Relaxed structures: MgTi2O5

The crystal structure of MgTi2O5 was changed from Cmcm to Pmmn or Cmc21. The composition was held, and the atoms and the lattice relaxed within each structure's symmetry.

MgTi2O5 (Pmmn), unstable to distortion according to a learned potential, relaxed in PBE (VASP):
{"group": "Pmmn", "origin": 2, "cell": {"a": 3.369, "b": 12.154, "c": 4.891}, "sites": [["Mg", "2b", 0.25, 0.75, 0.9067], ["O", "2a", 0.25, 0.25, 0.4017], ["O", "4e", 0.25, 0.1438, 0.9106], ["O", "4e", 0.25, 0.5701, 0.5864], ["Ti", "4e", 0.25, 0.1054, 0.5691]]}

MgTi2O5 (Cmc21), relaxed in PBE (VASP):
{"group": "Cmc2_1", "cell": {"a": 3.766, "b": 9.951, "c": 9.947}, "sites": [["Mg", "4a", 0, 0.1437, 0.0632], ["O", "4a", 0, 0.0421, 0.8771], ["O", "4a", 0, 0.048, 0.6158], ["O", "4a", 0, 0.2549, 0.2613], ["O", "4a", 0, 0.293, 0.5769], ["O", "4a", 0, 0.3183, 0.9182], ["Ti", "4a", 0, 0.1351, 0.442], ["Ti", "4a", 0, 0.1841, 0.7456]]}
